Relaxed structures: MgYSc4Se8

One point defect at a time was put into MgYSc4Se8: Sc vacancy (4-fold site); Mg-on-Se antisite (next to 1 Mg and 3 Sc); Se vacancy (next to 4 Sc). The perfect cell has 28 atoms. Its lattice was held, and the atoms relaxed.

A neutral Sc vacancy (4-fold site) in MgYSc4Se8 (R3m), 28-atom cell, relaxed in r2SCAN:
27
Lattice="3.9802 -6.8939 0 7.9604 0 0 -3.9802 -2.298 13.1937" pbc="T T T"
Y 3.98 -6.894 0.112
Se 3.98 -4.686 1.839
Se 7.96 -4.596 1.836
Se 1.912 -1.104 1.839
Se 6.048 -1.104 1.839
Sc 2.017 -5.76 3.266
Sc 5.943 -5.76 3.266
Sc 0 -2.267 3.266
Se 7.96 -6.815 4.833
Se 1.921 -3.487 4.833
Se 6.039 -3.487 4.833
Se 3.98 -6.894 4.874
Mg 3.98 -2.298 5.829
Y 7.96 -4.596 6.533
Sc 3.98 -6.894 7.444
Se 1.915 -5.701 8.369
Se 6.046 -5.701 8.369
Se 0 -2.385 8.369
Se 3.98 -2.298 8.444
Sc 0 -6.884 9.988
Sc -1.981 -3.452 9.988
Sc 1.981 -3.452 9.988
Se 0 -4.596 11.326
Se 1.912 -8.088 11.458
Se 6.048 -8.088 11.458
Se 3.98 -4.506 11.458
Mg 3.98 -6.894 12.447

A neutral Sc vacancy (4-fold site) in MgYSc4Se8 (R3m), 28-atom cell, relaxed in PBEsol:
27
Lattice="3.9373 -6.8196 0 7.8746 0 0 -3.9373 -2.2732 13.1076" pbc="T T T"
Y 3.937 -6.82 0.128
Se 3.937 -4.608 1.82
Se 7.875 -4.546 1.833
Se 1.915 -1.106 1.82
Se 5.96 -1.106 1.82
Sc 2.002 -5.702 3.234
Sc 5.872 -5.702 3.234
Sc 0 -2.234 3.234
Se 3.937 -6.82 4.828
Se 7.875 -6.742 4.783
Se 1.901 -3.449 4.783
Se 5.973 -3.449 4.783
Mg 3.937 -2.273 5.816
Y 7.875 -4.546 6.482
Sc 3.937 -6.82 7.381
Se 1.893 -5.639 8.32
Se 5.982 -5.639 8.32
Se 0 -2.361 8.32
Se 3.937 -2.273 8.408
Sc 0 -6.804 9.928
Sc -1.955 -3.417 9.928
Sc 1.955 -3.417 9.928
Se 0 -4.546 11.276
Se 1.887 -8.004 11.384
Se 5.988 -8.004 11.384
Se 3.937 -4.452 11.384
Mg 3.937 -6.82 12.378

A neutral Mg-on-Se antisite (next to 1 Mg and 3 Sc) in MgYSc4Se8 (R3m), 28-atom cell, relaxed in r2SCAN:
28
Lattice="3.9802 -6.8939 0 7.9604 0 0 -3.9802 -2.298 13.1937" pbc="T T T"
Y 3.98 -6.894 0.167
Sc 3.98 -2.298 0.726
Se 3.98 -4.587 2
Se 7.96 -4.596 1.961
Se 1.998 -1.153 2
Se 5.963 -1.153 2
Sc 1.933 -5.712 3.525
Sc 6.027 -5.712 3.525
Sc 0 -2.363 3.525
Mg 3.98 -2.298 3.761
Se 3.98 -6.894 4.915
Se 7.96 -6.923 5.092
Se 2.015 -3.432 5.092
Se 5.945 -3.432 5.092
Y 0 -4.596 6.678
Mg 3.98 -2.298 7.192
Sc 3.98 -6.894 7.493
Se 1.922 -5.705 8.474
Se 6.039 -5.705 8.474
Se 0 -2.377 8.474
Sc 0 -6.915 10.035
Sc -2.008 -3.437 10.035
Sc 2.008 -3.437 10.035
Se 0 -4.596 11.384
Se 1.901 -8.094 11.572
Se 6.059 -8.094 11.572
Se 3.98 -4.493 11.572
Mg 3.98 -6.894 12.526

A neutral Mg-on-Se antisite (next to 1 Mg and 3 Sc) in MgYSc4Se8 (R3m), 28-atom cell, relaxed in PBEsol:
28
Lattice="3.9373 -6.8196 0 7.8746 0 0 -3.9373 -2.2732 13.1076" pbc="T T T"
Y 3.937 -6.82 0.164
Sc 3.937 -2.273 0.712
Se 3.937 -4.536 1.989
Se 7.875 -4.546 1.953
Se 1.978 -1.142 1.989
Se 5.897 -1.142 1.989
Sc 1.898 -5.642 3.516
Sc 5.976 -5.642 3.516
Sc 0 -2.355 3.516
Mg 3.937 -2.273 3.725
Se 3.937 -6.82 4.861
Se 7.875 -6.851 5.07
Se 1.996 -3.394 5.07
Se 5.879 -3.394 5.07
Y 0 -4.546 6.635
Mg 3.937 -2.273 7.197
Sc 3.937 -6.82 7.415
Se 1.907 -5.648 8.422
Se 5.967 -5.648 8.422
Se 0 -2.344 8.422
Sc 0 -6.836 9.959
Sc -1.983 -3.402 9.959
Sc 1.983 -3.402 9.959
Se 0 -4.546 11.299
Se 1.876 -8.01 11.482
Se 5.999 -8.01 11.482
Se 3.937 -4.439 11.482
Mg 3.937 -6.82 12.449

A neutral Se vacancy (next to 4 Sc) in MgYSc4Se8 (R3m), 28-atom cell, relaxed in r2SCAN:
27
Lattice="3.9802 -6.8939 0 7.9604 0 0 -3.9802 -2.298 13.1937" pbc="T T T"
Y 3.98 -6.894 0.048
Sc 3.98 -2.298 0.541
Se 3.98 -4.614 1.765
Se 7.96 -4.596 1.822
Se 1.975 -1.14 1.765
Se 5.986 -1.14 1.765
Sc 5.998 -5.729 3.323
Sc 9.922 -5.729 3.323
Sc 7.96 -2.33 3.323
Se 3.98 -6.894 4.807
Se 7.96 -6.805 4.861
Se 1.913 -3.492 4.861
Se 6.048 -3.492 4.861
Mg 3.98 -2.298 5.804
Y 0 -4.596 6.616
Sc 3.98 -6.894 7.436
Se 3.98 -2.298 8.426
Se 1.913 -5.701 8.455
Se 6.047 -5.701 8.455
Se 0 -2.387 8.455
Sc 7.96 -6.948 9.961
Sc 2.037 -3.42 9.961
Sc 5.924 -3.42 9.961
Se 1.925 -8.08 11.49
Se 6.035 -8.08 11.49
Se 3.98 -4.521 11.49
Mg 3.98 -6.894 12.44

A neutral Se vacancy (next to 4 Sc) in MgYSc4Se8 (R3m), 28-atom cell, relaxed in PBEsol:
27
Lattice="3.9373 -6.8196 0 7.8746 0 0 -3.9373 -2.2732 13.1076" pbc="T T T"
Y 3.937 -6.82 0.065
Sc 3.937 -2.273 0.465
Se 3.937 -4.536 1.755
Se 7.875 -4.546 1.823
Se 1.978 -1.142 1.755
Se 5.897 -1.142 1.755
Sc 5.927 -5.671 3.293
Sc 9.822 -5.671 3.293
Sc 7.875 -2.298 3.293
Se 3.937 -6.82 4.765
Se 7.875 -6.729 4.816
Se 1.89 -3.455 4.816
Se 5.985 -3.455 4.816
Mg 3.937 -2.273 5.785
Y 0 -4.546 6.57
Sc 3.937 -6.82 7.373
Se 1.897 -5.642 8.409
Se 5.978 -5.642 8.409
Se 0 -2.356 8.409
Se 3.937 -2.273 8.393
Sc 0 -6.873 9.908
Sc -2.015 -3.383 9.908
Sc 2.015 -3.383 9.908
Se 1.902 -7.995 11.417
Se 5.973 -7.995 11.417
Se 3.937 -4.47 11.417
Mg 3.937 -6.82 12.381
